Relaxed structures: NbSe2

In NbSe2, one Se atom in 24 (site 4 of 4) was replaced by As, Sb or Bi. All runs used one cell of 36 atoms, in which the atoms and the lattice relaxed.

NbSe2 (P-6m2), relaxed in BEEF-vdW (VASP):
{"group": "P-6m2", "cell": {"a": 3.483, "c": 26.886}, "sites": [["Nb", "1a", 0, 0, 0], ["Nb", "1f", "2/3", "1/3", 0.5], ["Nb", "2g", 0, 0, 0.2482], ["Se", "2g", 0, 0, 0.4373], ["Se", "2h", "1/3", "2/3", 0.1856], ["Se", "2h", "1/3", "2/3", 0.311], ["Se", "2i", "2/3", "1/3", 0.0627]]}

As substituting for Se (site 4 of 4) in NbSe2 (P-6m2), 1 in 24, relaxed in r2SCAN+D3(BJ) (VASP):
{"group": "P31m", "cell": {"a": 5.999, "c": 25.073}, "sites": [["As", "1a", 0, 0, 0.3127], ["Nb", "3c", 0, 0.3355, 0.4993], ["Nb", "3c", 0, 0.6636, 0.2497], ["Nb", "3c", 0, 0.6663, 0.0003], ["Nb", "3c", 0, 0.6667, 0.7516], ["Se", "1a", 0, 0, 0.1835], ["Se", "1a", 0, 0, 0.6852], ["Se", "1a", 0, 0, 0.8173], ["Se", "2b", "1/3", "2/3", 0.1827], ["Se", "2b", "1/3", "2/3", 0.3159], ["Se", "2b", "1/3", "2/3", 0.6852], ["Se", "2b", "1/3", "2/3", 0.8174], ["Se", "3c", 0, 0.3329, 0.0663], ["Se", "3c", 0, 0.3331, 0.9342], ["Se", "3c", 0, 0.6679, 0.5654], ["Se", "3c", 0, 0.6695, 0.433]]}

As substituting for Se (site 4 of 4) in NbSe2 (P-6m2), 1 in 24, relaxed in rev-vdW-DF2 (VASP):
{"group": "P31m", "cell": {"a": 5.988, "c": 24.94}, "sites": [["As", "1a", 0, 0, 0.6859], ["Nb", "3c", 0, 0.3334, 0.248], ["Nb", "3c", 0, 0.3336, 0.9996], ["Nb", "3c", 0, 0.3375, 0.7509], ["Nb", "3c", 0, 0.6652, 0.5008], ["Se", "1a", 0, 0, 0.1811], ["Se", "1a", 0, 0, 0.3156], ["Se", "1a", 0, 0, 0.8176], ["Se", "2b", "1/3", "2/3", 0.1811], ["Se", "2b", "1/3", "2/3", 0.3156], ["Se", "2b", "1/3", "2/3", 0.6834], ["Se", "2b", "1/3", "2/3", 0.8191], ["Se", "3c", 0, 0.3305, 0.5683], ["Se", "3c", 0, 0.3325, 0.4336], ["Se", "3c", 0, 0.6669, 0.0668], ["Se", "3c", 0, 0.6673, 0.9324]]}

As substituting for Se (site 4 of 4) in NbSe2 (P-6m2), 1 in 24, relaxed in BEEF-vdW (VASP):
{"group": "P31m", "cell": {"a": 6.037, "c": 26.559}, "sites": [["As", "1a", 0, 0, 0.6888], ["Nb", "3c", 0, 0.3333, 0.2488], ["Nb", "3c", 0, 0.3335, 0.9994], ["Nb", "3c", 0, 0.3364, 0.7492], ["Nb", "3c", 0, 0.6658, 0.5016], ["Se", "1a", 0, 0, 0.1856], ["Se", "1a", 0, 0, 0.3124], ["Se", "1a", 0, 0, 0.8132], ["Se", "2b", "1/3", "2/3", 0.1856], ["Se", "2b", "1/3", "2/3", 0.3124], ["Se", "2b", "1/3", "2/3", 0.6858], ["Se", "2b", "1/3", "2/3", 0.8138], ["Se", "3c", 0, 0.332, 0.5652], ["Se", "3c", 0, 0.3328, 0.4383], ["Se", "3c", 0, 0.6668, 0.063], ["Se", "3c", 0, 0.6668, 0.9361]]}

Sb substituting for Se (site 4 of 4) in NbSe2 (P-6m2), 1 in 24, relaxed in r2SCAN+D3(BJ) (VASP):
{"group": "P31m", "cell": {"a": 6.0, "c": 25.13}, "sites": [["Nb", "3c", 0, 0.3378, 0.4999], ["Nb", "3c", 0, 0.6602, 0.2467], ["Nb", "3c", 0, 0.6654, 0.9997], ["Nb", "3c", 0, 0.6667, 0.7516], ["Sb", "1a", 0, 0, 0.3261], ["Se", "1a", 0, 0, 0.1848], ["Se", "1a", 0, 0, 0.6855], ["Se", "1a", 0, 0, 0.8173], ["Se", "2b", "1/3", "2/3", 0.1803], ["Se", "2b", "1/3", "2/3", 0.3137], ["Se", "2b", "1/3", "2/3", 0.6854], ["Se", "2b", "1/3", "2/3", 0.8172], ["Se", "3c", 0, 0.3322, 0.0657], ["Se", "3c", 0, 0.3328, 0.934], ["Se", "3c", 0, 0.6695, 0.5659], ["Se", "3c", 0, 0.6709, 0.434]]}

Sb substituting for Se (site 4 of 4) in NbSe2 (P-6m2), 1 in 24, relaxed in rev-vdW-DF2 (VASP):
{"group": "P31m", "cell": {"a": 5.974, "c": 25.149}, "sites": [["Nb", "3c", 0, 0.3341, 0.501], ["Nb", "3c", 0, 0.6623, 0.245], ["Nb", "3c", 0, 0.6657, 0.9992], ["Nb", "3c", 0, 0.6667, 0.7523], ["Sb", "1a", 0, 0, 0.3285], ["Se", "1a", 0, 0, 0.1816], ["Se", "1a", 0, 0, 0.6852], ["Se", "1a", 0, 0, 0.8189], ["Se", "2b", "1/3", "2/3", 0.178], ["Se", "2b", "1/3", "2/3", 0.3134], ["Se", "2b", "1/3", "2/3", 0.6852], ["Se", "2b", "1/3", "2/3", 0.8189], ["Se", "3c", 0, 0.3325, 0.0661], ["Se", "3c", 0, 0.333, 0.9326], ["Se", "3c", 0, 0.6675, 0.5679], ["Se", "3c", 0, 0.6683, 0.4341]]}

Sb substituting for Se (site 4 of 4) in NbSe2 (P-6m2), 1 in 24, relaxed in BEEF-vdW (VASP):
{"group": "P31m", "cell": {"a": 6.02, "c": 26.899}, "sites": [["Nb", "3c", 0, 0.3333, 0.247], ["Nb", "3c", 0, 0.3338, 0.0003], ["Nb", "3c", 0, 0.3357, 0.7568], ["Nb", "3c", 0, 0.6665, 0.4986], ["Sb", "1a", 0, 0, 0.677], ["Se", "1a", 0, 0, 0.1843], ["Se", "1a", 0, 0, 0.3098], ["Se", "1a", 0, 0, 0.8167], ["Se", "2b", "1/3", "2/3", 0.1843], ["Se", "2b", "1/3", "2/3", 0.3098], ["Se", "2b", "1/3", "2/3", 0.6926], ["Se", "2b", "1/3", "2/3", 0.8194], ["Se", "3c", 0, 0.3331, 0.4357], ["Se", "3c", 0, 0.3335, 0.5613], ["Se", "3c", 0, 0.6668, 0.0629], ["Se", "3c", 0, 0.667, 0.9375]]}

Bi substituting for Se (site 4 of 4) in NbSe2 (P-6m2), 1 in 24, relaxed in r2SCAN+D3(BJ) (VASP):
{"group": "P31m", "cell": {"a": 5.967, "c": 25.571}, "sites": [["Bi", "1a", 0, 0, 0.6671], ["Nb", "3c", 0, 0.3333, 0.2472], ["Nb", "3c", 0, 0.3342, 0.0019], ["Nb", "3c", 0, 0.3362, 0.7583], ["Nb", "3c", 0, 0.6674, 0.4966], ["Se", "1a", 0, 0, 0.1822], ["Se", "1a", 0, 0, 0.3124], ["Se", "1a", 0, 0, 0.8196], ["Se", "2b", "1/3", "2/3", 0.1822], ["Se", "2b", "1/3", "2/3", 0.3124], ["Se", "2b", "1/3", "2/3", 0.6909], ["Se", "2b", "1/3", "2/3", 0.823], ["Se", "3c", 0, 0.3331, 0.4315], ["Se", "3c", 0, 0.334, 0.5618], ["Se", "3c", 0, 0.667, 0.0667], ["Se", "3c", 0, 0.6674, 0.9366]]}

Bi substituting for Se (site 4 of 4) in NbSe2 (P-6m2), 1 in 24, relaxed in rev-vdW-DF2 (VASP):
{"group": "P31m", "cell": {"a": 5.951, "c": 25.462}, "sites": [["Bi", "1a", 0, 0, 0.6661], ["Nb", "3c", 0, 0.3333, 0.2468], ["Nb", "3c", 0, 0.3341, 0.0023], ["Nb", "3c", 0, 0.3364, 0.7587], ["Nb", "3c", 0, 0.6679, 0.4962], ["Se", "1a", 0, 0, 0.1807], ["Se", "1a", 0, 0, 0.3132], ["Se", "1a", 0, 0, 0.8217], ["Se", "2b", "1/3", "2/3", 0.1807], ["Se", "2b", "1/3", "2/3", 0.3132], ["Se", "2b", "1/3", "2/3", 0.69], ["Se", "2b", "1/3", "2/3", 0.8247], ["Se", "3c", 0, 0.3333, 0.4299], ["Se", "3c", 0, 0.3339, 0.5625], ["Se", "3c", 0, 0.6669, 0.0682], ["Se", "3c", 0, 0.6673, 0.9358]]}

Bi substituting for Se (site 4 of 4) in NbSe2 (P-6m2), 1 in 24, relaxed in BEEF-vdW (VASP):
{"group": "P31m", "cell": {"a": 6.009, "c": 26.929}, "sites": [["Bi", "1a", 0, 0, 0.6713], ["Nb", "3c", 0, 0.3333, 0.2465], ["Nb", "3c", 0, 0.3338, 0.0014], ["Nb", "3c", 0, 0.3359, 0.7592], ["Nb", "3c", 0, 0.6674, 0.4967], ["Se", "1a", 0, 0, 0.1838], ["Se", "1a", 0, 0, 0.3093], ["Se", "1a", 0, 0, 0.8188], ["Se", "2b", "1/3", "2/3", 0.1838], ["Se", "2b", "1/3", "2/3", 0.3093], ["Se", "2b", "1/3", "2/3", 0.6943], ["Se", "2b", "1/3", "2/3", 0.8216], ["Se", "3c", 0, 0.3334, 0.434], ["Se", "3c", 0, 0.334, 0.5595], ["Se", "3c", 0, 0.6668, 0.0639], ["Se", "3c", 0, 0.6671, 0.9385]]}
